Relaxed structures from a DFT study of W on Ti's site in BaTiO3 (P4mm)

They can include metastable forms and reference structures, such as a clean host or a free molecule. Learned potentials proposed many of the starting structures, and made any amorphous part.

A periodic cell (Ba12O36Ti11W, charge +2), relaxed in r2SCAN:
60
Lattice="-3.972 -7.944 -4.1134 3.972 -7.944 4.1134 -7.944 3.972 4.1134" pbc="T T T"
Ti -6.04 -5.966 -2.159
O -1.978 -11.9 -2.013
O -3.958 -9.917 -2.012
O -5.939 -7.943 -2.004
O -1.979 -7.872 -1.978
O -7.929 -5.961 -2.026
O -3.893 -5.957 -1.987
O -1.98 -4.04 -1.982
Ba -3.996 -7.96 0.007
O -1.982 -5.953 0.015
Ba -7.93 -3.984 -0.043
Ba -4.001 -3.955 0.008
O -1.973 -13.903 0.118
O -5.963 -9.936 0.097
O -1.986 -9.929 0.107
O -5.959 -5.957 0.109
O -9.922 -5.939 0.13
O -5.976 -1.978 0.13
O -1.977 -1.987 0.105
Ti -5.975 -9.938 1.917
Ti -2.009 -9.948 1.946
Ti -5.978 -5.961 1.948
Ti -1.957 -1.98 1.943
Ti -9.928 -6.02 1.966
Ti -1.998 -5.96 1.983
Ti -5.887 -1.981 1.963
O -5.96 -11.919 2.11
O -1.97 -11.924 2.111
O -7.945 -9.933 2.107
O -3.978 -9.934 2.105
O 0.015 -9.946 2.104
O 1.991 -7.956 2.098
O -5.962 -7.95 2.115
O -1.976 -7.93 2.087
O -3.95 -5.958 2.08
O 0.003 -5.957 2.082
O -7.946 -5.947 2.11
O -5.97 -3.961 2.119
O -1.975 -3.98 2.084
W -9.932 -1.988 2.053
O -8.012 -1.982 2.128
O -3.979 -1.981 2.093
O -5.967 0.006 2.112
Ba -7.966 -7.939 4.081
Ba -3.952 -7.934 4.058
Ba -0.011 -7.944 4.077
Ba -7.939 -3.991 4.113
Ba -3.967 -3.974 4.064
Ba -0.007 -3.975 4.081
Ba -7.928 0.02 4.113
Ba -3.966 0.003 4.075
O -5.951 -5.976 4.244
O -1.989 -5.955 4.194
O -5.957 -1.982 4.228
O -5.953 -9.927 4.312
Ti -2.032 -5.958 6.053
Ti -5.979 -5.902 6.079
Ti -5.958 -1.991 6.062
O -3.968 -5.969 6.212
Ba -3.986 -3.979 8.194

A periodic cell (Ba12O36Ti11W, atomic moments summing to 1.8 μB), relaxed in r2SCAN:
60
Lattice="-3.972 -7.944 -4.1134 3.972 -7.944 4.1134 -7.944 3.972 4.1134" pbc="T T T"
Ti -6.01 -5.959 -2.134
O -1.98 -11.911 -2.017
O -3.974 -9.921 -2.006
O -5.945 -7.928 -2.004
O -1.98 -7.932 -2.013
O -7.926 -5.953 -2.011
O -3.927 -5.956 -1.981
W -1.979 -5.954 -2.01
O -1.979 -3.975 -2.013
Ba -3.964 -11.913 -0.005
Ba -3.982 -7.951 0.027
Ba 0.02 -7.954 0.02
Ba -7.935 -7.934 -0.013
O -1.98 -5.953 0.004
Ba -7.935 -3.97 -0.018
Ba -3.981 -3.952 0.023
O -1.971 -13.895 0.11
O -5.952 -9.924 0.109
O -1.981 -9.932 0.096
O -9.92 -5.952 0.098
O -5.95 -5.949 0.113
O -5.965 -1.98 0.129
O -1.973 -1.969 0.09
Ti -5.956 -9.936 1.963
Ti -1.98 -9.927 1.978
Ti -9.912 -5.97 2.005
Ti -5.965 -5.954 1.988
Ti -5.903 -1.98 1.992
Ti -1.95 -1.985 1.972
O -5.951 -11.913 2.104
O -1.976 -11.92 2.112
O -7.934 -9.926 2.117
O -3.975 -9.931 2.118
O -0.004 -9.928 2.115
O -5.95 -7.944 2.114
O -1.982 -7.949 2.094
O 1.992 -7.934 2.097
O -7.93 -5.955 2.116
O -3.949 -5.954 2.094
Ti -1.982 -5.955 2.058
O -0.007 -5.951 2.095
O -5.954 -3.961 2.117
O -1.98 -3.949 2.089
O -7.978 -1.979 2.137
O -3.981 -1.974 2.108
O -5.956 0.012 2.107
Ba -7.943 -7.938 4.102
Ba -3.965 -7.94 4.095
Ba 0.006 -7.94 4.105
Ba -3.965 -3.969 4.098
Ba -7.922 0.018 4.131
O -1.98 -5.952 4.185
O -5.947 -5.949 4.222
O -5.952 -1.976 4.218
O -5.952 -9.927 4.281
Ti -2.014 -5.962 6.107
Ti -5.957 -5.937 6.118
Ti -5.941 -1.98 6.095
O -3.953 -5.951 6.22
Ba -3.969 -3.965 8.212

A periodic cell (Ba26O78Ti25W, charge +2), relaxed in r2SCAN:
130
Lattice="11.9159 3.972 0 0 11.9159 -4.1134 3.972 0 12.3402" pbc="T T T"
Ti 9.926 9.925 -2.161
Ti 9.981 13.896 -2.151
Ti 2.007 9.839 -2.137
Ti 5.966 9.929 -2.149
O 1.983 7.97 -1.992
O 5.954 7.953 -1.998
O 3.961 9.949 -1.991
O 7.944 9.94 -2
O 11.92 9.936 -1.995
O 5.944 11.93 -1.99
O 9.931 11.927 -1.999
O 1.982 11.988 -1.964
O 7.926 13.909 -2.002
O 11.914 13.92 -1.992
Ba 3.994 3.988 -0.029
Ba 7.941 3.977 -0.035
Ba 3.981 7.945 -0.02
Ba 7.935 7.944 -0.029
Ba 11.883 7.958 -0.028
Ba 4.001 11.898 0.012
Ba 7.951 11.908 -0.016
Ba 11.899 11.91 -0.017
O 5.944 1.99 0.14
O 1.985 5.945 0.144
O 5.957 5.958 0.133
O 9.941 5.958 0.135
O 1.981 9.934 0.117
O 5.959 9.926 0.131
O 9.927 9.923 0.128
O 9.923 13.897 0.125
O 1.981 1.991 0.2
Ti 6.054 1.985 1.974
Ti 1.958 6.047 1.978
Ti 5.905 5.959 1.969
Ti 9.835 5.955 1.975
Ti 5.955 9.927 1.969
Ti 9.911 9.923 1.967
Ti 1.98 9.976 1.955
Ti 9.922 13.895 1.963
W 1.984 1.988 2.062
O 3.9 1.99 2.144
O 1.985 3.907 2.149
O 5.948 3.97 2.127
O 9.939 3.978 2.125
O 3.972 5.943 2.123
O 7.963 5.953 2.116
O 11.984 5.96 2.145
O 1.986 7.923 2.113
O 5.956 7.935 2.124
O 9.942 7.934 2.125
O 3.965 9.923 2.114
O 7.945 9.921 2.119
O 11.927 9.915 2.122
O 5.955 11.912 2.116
O 9.931 11.909 2.118
O 11.922 13.895 2.112
Ba 3.997 3.995 4.131
Ba 7.942 3.971 4.106
Ba 11.885 3.956 4.129
Ba 3.973 7.96 4.103
Ba 7.934 7.951 4.103
Ba 11.88 7.969 4.13
Ba 3.971 11.908 4.089
Ba 7.945 11.908 4.09
Ba 11.9 11.928 4.099
O 1.984 1.988 4.152
O 5.953 1.985 4.228
O 5.962 5.964 4.241
O 9.932 5.958 4.234
O 5.956 9.935 4.249
O 9.924 9.935 4.243
O 13.902 9.927 4.227
O 9.92 13.902 4.241
O 13.899 13.907 4.233
Ti 5.964 1.984 6.068
Ti 5.948 5.962 6.079
Ti 9.91 5.96 6.077
Ti 13.895 5.985 6.119
Ti 5.951 9.925 6.085
Ti 9.918 9.934 6.082
Ti 13.89 9.954 6.068
Ti 9.923 13.9 6.075
Ti 13.894 13.912 6.068
O 3.956 1.981 6.208
O 7.94 1.981 6.226
O 5.958 3.97 6.229
O 9.932 3.969 6.228
O 13.902 3.971 6.207
O 3.974 5.958 6.226
O 7.952 5.958 6.229
O 11.939 5.954 6.21
O 5.957 7.948 6.242
O 9.933 7.944 6.233
O 13.903 7.927 6.208
O 3.97 9.936 6.234
O 7.942 9.935 6.238
O 11.922 9.932 6.226
O 5.954 11.932 6.244
O 9.928 11.922 6.236
O 13.902 11.915 6.222
O 11.915 13.908 6.231
Ba 3.969 3.978 8.198
Ba 7.949 3.97 8.199
Ba 11.904 3.97 8.205
Ba 3.968 7.933 8.2
Ba 7.949 7.936 8.203
Ba 11.907 7.951 8.204
Ba 7.965 11.899 8.201
Ba 11.923 11.915 8.199
Ba 15.865 15.877 8.193
O 5.952 1.985 8.336
O 9.933 5.959 8.347
O 13.905 5.958 8.302
O 13.903 9.927 8.344
O 5.959 5.953 8.36
O 5.954 9.948 8.371
O 9.927 9.937 8.355
O 13.904 13.909 8.355
Ti 5.956 1.962 10.151
Ti 5.956 5.899 10.191
Ti 9.925 5.958 10.183
Ti 13.896 5.959 10.171
O 3.974 1.994 10.34
O 9.927 3.98 10.342
O 13.903 3.984 10.33
O 7.94 5.966 10.346
O 11.926 5.965 10.331
O 13.902 7.945 10.33
O 7.928 1.993 10.354
O 5.955 3.975 10.355

A periodic cell (Ba12O36Ti11W, charge +2), relaxed in HSE06:
60
Lattice="-3.972 -7.944 -4.1134 3.972 -7.944 4.1134 -7.944 3.972 4.1134" pbc="T T T"
Ti -6.077 -5.966 -2.176
O -1.978 -11.891 -2.007
O -3.968 -9.921 -2.005
O -5.941 -7.946 -2.003
O -1.978 -7.864 -1.964
O -7.901 -5.957 -2.015
O -3.876 -5.956 -1.97
O -1.973 -4.051 -1.968
Ba -7.929 -3.983 -0.055
Ba -4.005 -7.962 -0.01
Ba -3.997 -3.95 -0.016
O -1.971 -13.903 0.146
O -5.97 -9.938 0.118
O -1.988 -9.933 0.13
O -5.962 -5.957 0.141
O -1.977 -5.952 0.056
O -1.969 -1.979 0.128
O -9.919 -5.938 0.171
O -5.977 -1.975 0.156
Ti -2.034 -9.955 1.924
Ti -5.993 -9.945 1.895
Ti -5.997 -5.966 1.932
Ti -2.018 -5.963 1.925
Ti -5.861 -1.985 1.944
Ti -1.935 -1.978 1.917
Ti -9.926 -6.047 1.951
W -9.928 -1.987 2.023
O -5.951 -11.912 2.117
O -1.965 -11.905 2.113
O -7.933 -9.931 2.114
O -3.956 -9.93 2.103
O 0.041 -9.935 2.112
O 1.998 -7.963 2.104
O -5.954 -7.946 2.112
O -1.968 -7.916 2.087
O -7.938 -5.952 2.118
O -3.929 -5.955 2.078
O 0.031 -5.956 2.091
O -5.964 -3.967 2.118
O -1.972 -3.972 2.084
O -8.024 -1.986 2.147
O -3.998 -1.985 2.09
O -5.961 0.006 2.121
Ba -3.958 -7.927 4.038
Ba -3.973 -3.979 4.04
Ba -7.964 -7.937 4.072
Ba -0.029 -7.934 4.058
Ba -7.936 -3.989 4.09
Ba -0.034 -3.992 4.064
Ba -7.924 0.01 4.091
Ba -3.973 -0.007 4.057
O -1.997 -5.957 4.239
O -5.95 -9.93 4.308
O -5.945 -5.976 4.277
O -5.95 -1.985 4.261
Ti -2.078 -5.965 6.037
Ti -5.974 -1.995 6.046
Ti -6.011 -5.879 6.061
O -3.945 -5.965 6.228
Ba -3.986 -3.975 8.179

A periodic cell (Ba12O36Ti11W, charge +1, net moment 1 μB), relaxed in HSE06:
60
Lattice="-3.972 -7.944 -4.1134 3.972 -7.944 4.1134 -7.944 3.972 4.1134" pbc="T T T"
Ti -6.065 -5.96 -2.187
O -1.983 -11.902 -2.013
O -3.953 -9.896 -2.012
O -5.94 -7.905 -1.995
O -1.971 -7.891 -2.001
O -7.934 -5.958 -2.022
O -3.886 -5.956 -2.002
W -1.981 -5.961 -2.03
O -1.963 -4.023 -2.004
O -1.982 -5.957 -0.076
Ba -7.938 -3.976 -0.052
Ba -3.999 -7.958 -0.005
Ba -3.994 -3.956 -0.008
O -1.985 -13.9 0.123
O -1.988 -9.958 0.105
O -5.967 -9.918 0.139
O -9.918 -5.953 0.149
O -5.962 -5.955 0.147
O -1.972 -1.955 0.103
O -5.967 -1.995 0.155
Ti -5.991 -9.94 1.923
Ti -2.028 -9.915 1.922
Ti -9.918 -6.028 1.948
Ti -5.967 -5.962 1.941
Ti -5.88 -1.984 1.945
Ti -1.943 -2.003 1.919
Ti -2.002 -5.958 2.048
O -1.963 -11.953 2.12
O -5.964 -11.915 2.11
O -3.971 -9.957 2.101
O 0.049 -9.962 2.107
O -7.936 -9.928 2.116
O -1.973 -8.049 2.083
O -5.956 -7.942 2.123
O 1.995 -7.948 2.098
O -7.949 -5.951 2.119
O -3.969 -5.958 2.086
O 0.023 -5.956 2.088
O -5.964 -3.961 2.129
O -1.976 -3.862 2.08
O -7.996 -1.986 2.121
O -3.997 -1.958 2.094
O -5.973 0.002 2.116
Ba -3.973 -7.954 4.056
Ba -0.014 -7.951 4.067
Ba -7.955 -7.94 4.075
Ba -7.944 -3.992 4.1
Ba -3.977 -3.965 4.059
Ba -0.018 -3.963 4.074
Ba -7.932 0.013 4.099
Ba -3.967 0.002 4.063
O -1.996 -5.959 4.227
O -5.946 -9.93 4.313
O -5.945 -5.961 4.267
O -5.955 -1.982 4.253
Ti -2.055 -5.964 6.039
Ti -5.981 -1.99 6.047
Ti -5.999 -5.897 6.062
O -3.948 -5.964 6.224
Ba -3.978 -3.97 8.186

A periodic cell (Ba12O36Ti11W, net moment 2 μB), relaxed in HSE06:
60
Lattice="-3.972 -7.944 -4.1134 3.972 -7.944 4.1134 -7.944 3.972 4.1134" pbc="T T T"
Ti -5.999 -5.955 -2.169
O -1.98 -11.91 -1.995
O -3.973 -9.913 -2.007
O -1.968 -7.965 -1.98
O -5.963 -7.925 -1.989
O -3.971 -5.956 -1.982
W -1.974 -5.953 -2.006
O -7.919 -5.943 -1.997
O -1.964 -3.941 -1.979
O -1.975 -5.955 -0.08
Ba -3.993 -7.958 -0.007
Ba -7.928 -3.97 -0.042
Ba -3.992 -3.947 -0.005
O -1.984 -13.895 0.137
O -1.984 -9.955 0.109
O -5.961 -9.919 0.146
O -1.977 -1.948 0.104
O -5.956 -5.958 0.157
O -9.911 -5.947 0.156
O -5.961 -1.985 0.162
Ti -5.956 -9.935 1.932
Ti -1.985 -9.914 1.931
Ti -1.953 -1.996 1.926
Ti -9.913 -5.961 1.963
Ti -5.962 -5.957 1.956
Ti -5.922 -1.986 1.958
O -5.953 -11.9 2.135
O -1.983 -11.921 2.131
O -7.929 -9.926 2.136
O -3.983 -9.944 2.118
O 0.012 -9.936 2.11
O -1.984 -8.038 2.087
O -5.947 -7.949 2.143
O 1.996 -7.933 2.117
O -7.925 -5.968 2.132
O -3.964 -5.964 2.096
Ti -1.989 -5.955 2.052
O 0.017 -5.95 2.089
O -5.943 -3.976 2.133
O -1.988 -3.865 2.081
O -7.914 -1.976 2.142
O -3.998 -1.96 2.11
O -5.949 0.032 2.126
Ba -3.96 -7.951 4.07
Ba -7.949 -7.943 4.088
Ba -0.001 -7.945 4.082
Ba -7.916 -3.99 4.116
Ba -3.97 -3.961 4.072
Ba 0 -3.963 4.083
Ba -7.913 0.027 4.116
Ba -3.966 0.007 4.073
O -1.982 -5.947 4.246
O -5.937 -5.956 4.275
O -5.94 -1.978 4.261
O -5.941 -9.926 4.354
Ti -2.023 -5.962 6.061
Ti -5.969 -5.948 6.079
Ti -5.955 -1.984 6.061
O -3.937 -5.937 6.235
Ba -3.975 -3.962 8.202

A periodic cell (Ba12O36Ti11W, charge +2), relaxed in DD-RSH-CAM:
60
Lattice="-3.972 -7.944 -4.1134 3.972 -7.944 4.1134 -7.944 3.972 4.1134" pbc="T T T"
Ti -6.071 -5.974 -2.177
O -1.974 -11.887 -2.007
O -3.972 -9.924 -2.012
O -5.94 -7.949 -2.008
O -1.98 -7.857 -1.959
O -7.885 -5.956 -2.012
O -3.866 -5.957 -1.96
O -1.97 -4.055 -1.961
Ba -7.93 -3.985 -0.065
Ba -4.012 -7.964 -0.017
Ba -4.002 -3.948 -0.021
O -5.969 -9.937 0.121
O -1.987 -9.932 0.125
O -5.961 -5.955 0.142
O -1.979 -5.957 0.081
O -1.968 -1.984 0.13
O -1.964 -13.9 0.15
O -9.921 -5.937 0.182
O -5.979 -1.977 0.161
Ti -2.055 -9.96 1.915
Ti -6.014 -9.947 1.888
Ti -6.004 -5.963 1.924
Ti -2.037 -5.97 1.919
Ti -5.856 -1.983 1.941
Ti -1.92 -1.987 1.915
Ti -9.923 -6.048 1.955
W -9.927 -1.984 2.013
O -5.948 -11.899 2.117
O -1.963 -11.9 2.107
O -7.924 -9.925 2.113
O -3.945 -9.925 2.093
O 0.052 -9.934 2.106
O 2.003 -7.959 2.104
O -5.951 -7.94 2.106
O -1.966 -7.919 2.085
O -7.937 -5.954 2.114
O -3.926 -5.956 2.077
O 0.05 -5.955 2.093
O -5.966 -3.971 2.111
O -1.971 -3.97 2.083
O -4.004 -1.987 2.087
O -5.961 0.006 2.123
O -8.028 -1.99 2.155
Ba -3.957 -7.923 4.032
Ba -3.976 -3.979 4.039
Ba -7.963 -7.934 4.07
Ba -0.029 -7.933 4.06
Ba -7.938 -3.993 4.091
Ba -0.036 -3.997 4.066
Ba -7.928 0.008 4.089
Ba -3.972 -0.008 4.052
O -5.946 -9.928 4.321
O -5.943 -5.976 4.285
O -1.995 -5.958 4.261
O -5.954 -1.986 4.265
Ti -2.086 -5.967 6.044
Ti -5.994 -1.997 6.042
Ti -6.026 -5.876 6.063
O -3.933 -5.961 6.233
Ba -3.99 -3.974 8.173

A periodic cell (Ba12O36Ti11W, charge +1, net moment 1 μB), relaxed in DD-RSH-CAM:
60
Lattice="-3.972 -7.944 -4.1134 3.972 -7.944 4.1134 -7.944 3.972 4.1134" pbc="T T T"
Ti -6.073 -5.959 -2.191
O -1.984 -11.901 -2.014
O -3.951 -9.895 -2.014
O -5.943 -7.899 -1.998
O -1.967 -7.882 -1.999
O -7.933 -5.959 -2.027
O -3.878 -5.956 -2.006
W -1.982 -5.96 -2.032
O -1.959 -4.029 -2.002
O -1.976 -5.956 -0.088
Ba -7.938 -3.98 -0.054
Ba -4.001 -7.952 -0.011
Ba -3.993 -3.96 -0.018
O -1.989 -13.901 0.129
O -1.989 -9.961 0.113
O -5.968 -9.916 0.144
O -1.97 -1.952 0.11
O -9.918 -5.954 0.164
O -5.966 -5.954 0.157
O -5.966 -1.997 0.166
Ti -5.993 -9.939 1.917
Ti -2.035 -9.923 1.916
Ti -5.966 -5.963 1.94
Ti -5.878 -1.986 1.944
Ti -1.939 -1.994 1.912
Ti -9.916 -6.034 1.95
O -1.966 -11.958 2.118
O -5.965 -11.917 2.107
O -3.97 -9.959 2.096
O 0.055 -9.961 2.103
O -7.93 -9.93 2.115
O -1.973 -8.068 2.086
O 1.995 -7.951 2.097
O -5.956 -7.945 2.12
O -7.952 -5.953 2.122
O -3.982 -5.957 2.086
Ti -2.002 -5.958 2.051
O 0.037 -5.956 2.087
O -5.963 -3.96 2.127
O -1.978 -3.843 2.081
O -7.997 -1.986 2.123
O -3.999 -1.958 2.09
O -5.972 0.006 2.113
Ba -3.975 -7.956 4.051
Ba -0.017 -7.955 4.063
Ba -7.954 -7.944 4.075
Ba -7.943 -3.994 4.095
Ba -3.979 -3.962 4.056
Ba -0.022 -3.962 4.073
Ba -7.932 0.015 4.094
Ba -3.966 0.005 4.061
O -2 -5.96 4.244
O -5.941 -9.931 4.322
O -5.946 -5.961 4.277
O -5.952 -1.981 4.263
Ti -2.06 -5.963 6.045
Ti -5.98 -1.992 6.048
Ti -6.002 -5.893 6.061
O -3.945 -5.962 6.224
Ba -3.975 -3.967 8.185

A periodic cell (Ba12O36Ti11W, net moment 2 μB), relaxed in DD-RSH-CAM:
60
Lattice="-3.972 -7.944 -4.1134 3.972 -7.944 4.1134 -7.944 3.972 4.1134" pbc="T T T"
Ti -6.001 -5.954 -2.171
O -1.98 -11.908 -1.995
O -3.968 -9.914 -2.009
O -1.97 -7.976 -1.98
O -5.965 -7.919 -1.99
O -3.984 -5.956 -1.986
W -1.976 -5.953 -2.009
O -7.925 -5.945 -2.002
O -1.963 -3.93 -1.98
O -1.975 -5.954 -0.095
Ba -3.99 -7.948 -0.016
Ba -7.932 -3.978 -0.04
Ba -3.991 -3.954 -0.015
O -1.988 -13.895 0.145
O -1.987 -9.957 0.122
O -1.978 -1.948 0.114
O -5.956 -9.914 0.151
O -9.914 -5.95 0.163
O -5.959 -5.957 0.169
O -5.957 -1.99 0.171
Ti -5.957 -9.933 1.924
Ti -1.988 -9.919 1.928
Ti -1.959 -1.991 1.92
Ti -9.916 -5.971 1.959
Ti -5.961 -5.959 1.954
Ti -5.922 -1.986 1.956
O -5.951 -11.901 2.129
O -1.986 -11.926 2.133
O -7.925 -9.925 2.135
O -3.984 -9.945 2.114
O 0.02 -9.935 2.108
O -1.983 -8.055 2.093
O -5.945 -7.95 2.141
O 1.996 -7.936 2.116
O -7.932 -5.969 2.135
O -3.978 -5.962 2.098
Ti -1.99 -5.955 2.056
O 0.031 -5.951 2.088
O -5.94 -3.974 2.133
O -1.985 -3.85 2.084
O -7.899 -1.976 2.14
O -3.994 -1.96 2.108
O -5.947 0.033 2.122
Ba -7.948 -7.945 4.088
Ba -3.961 -7.95 4.073
Ba -0.003 -7.944 4.08
Ba -7.924 -3.99 4.106
Ba -3.966 -3.958 4.075
Ba 0 -3.965 4.081
Ba -7.916 0.026 4.107
Ba -3.966 0.013 4.074
O -5.939 -5.953 4.283
O -1.983 -5.948 4.256
O -5.937 -1.978 4.272
O -5.935 -9.926 4.359
Ti -2.021 -5.96 6.063
Ti -5.971 -5.939 6.074
Ti -5.955 -1.984 6.063
O -3.936 -5.936 6.233
Ba -3.971 -3.959 8.201
